Computed properties of ScTiAu2 (P4/mmm)

ScTiAu2 was modelled from ScTiNi2 (P4/mmm) by replacing Ni by Au.

How was it computed?
We optimised the atoms and lattice with plane-wave r2SCAN in our DFT code, keeping the symmetry. We then ran the hybrid HSE06 (our DFT code) on the result.

Computing times, on virtual CPUs of a shared AMD EPYC server
Method | k-points | One run
r2SCAN (our DFT code) | 12×12×6 | 67 s on 1 CPU
v2-sregTM (VASP) | 12×12×6 | not given
r2SCAN+rVV10 (our DFT code) | 12×12×6 | 40 s on 1 CPU
HSE06 (our DFT code) | 10×10×5 | 43 s on 6 CPUs
PBEsol+DMFT (w2dynamics) | 16×16×8 | not given
One run is the wall time to compute the 4-atom cell from scratch, at fixed geometry with those k-points, plus any analysis of its bands, orbitals and charges, which differs between methods. DMFT's k-points and times are for primitive cells, which can have fewer atoms, and one run covers its bands and all the iterations of its loop.

A machine-learned potential finds that this structure, once disturbed, distorts and gains at least 9 meV per atom. r2SCAN tends to overstate a metal's moments. The plasma energy is the unscreened one, from the bands' slopes on the Fermi surface, which was sampled on a fine grid of its own, and not on the k-mesh. It is not the plasmon's energy, which is shifted by transitions between bands. Among metals that have been measured, Drude fits to optical data mostly come within 10% of such values for simple and noble metals. They are up to about 40% lower for transition metals and their compounds, and lower still for strongly correlated ones. The mean over directions is a root mean square. Spin-orbit coupling can matter with Au: in tests on metals with 5d elements, it lowered the plasma energy by 5% typically and 17% at most. HSE06 tends to make a metal's bands too wide and its moments too large, so a GGA is often nearer to measurement. Bulk ScTiAu2 was computed with parallel spins. At its relaxed geometry under PBEsol, one antiparallel start ends within 15 meV per magnetic atom, so the true order is left open. That test may not hold for r2SCAN, which finds much larger moments.

What does the calculation predict?
Method | Formation energy (eV/atom) | Spin moment per atom (μB) | Volume per atom (Å³) | Drude plasma energy (mean over directions), in eV
r2SCAN | −0.623 | 0.37 | 18.31 | 5.19
HSE06 | n/a | 0.41 | n/a | n/a

It has no band gap in r2SCAN, and the states at the Fermi level are mainly Ti d and Sc d. It has none in HSE06 either. PBEsol in our DFT code disagrees on the spin moment per atom, giving 0.15 μB. All-electron LDA in the program FLEUR disagrees on the spin moment per atom, giving 0.17 μB. Dynamical mean-field theory (PBEsol+DMFT in w2dynamics; U = 3.7 eV and J = 0.57 eV on Ti d) describes the paramagnet at 600 K. Such results depend on U and J. The paramagnet is a metal whose quasiparticles are damped, so its mass enhancement is rough. It has a mass enhancement of 1.6 and unscreened d moments of up to 0.8 μB.

What is known of its stability?
At 0 K, PBEsol in our DFT code finds no imaginary vibration at the zone centre, though the machine-learned potential PET-OMat-S finds it unstable, with imaginary vibration in a supercell of 16 atoms (down to 47i cm⁻¹).

Where are the atoms?
The crystal is tetragonal (P4/mmm). Its primitive cell in JSON:
{"lattice_angstrom": [[3.3759, 0.0, 0.0], [0.0, 3.3759, 0.0], [0.0, 0.0, 6.4275]], "species": ["Sc", "Ti", "Au", "Au"], "fractional": [[0.0, 0.0, 0.0], [0.0, 0.0, 0.5], [0.5, 0.5, 0.2573], [0.5, 0.5, 0.7427]]}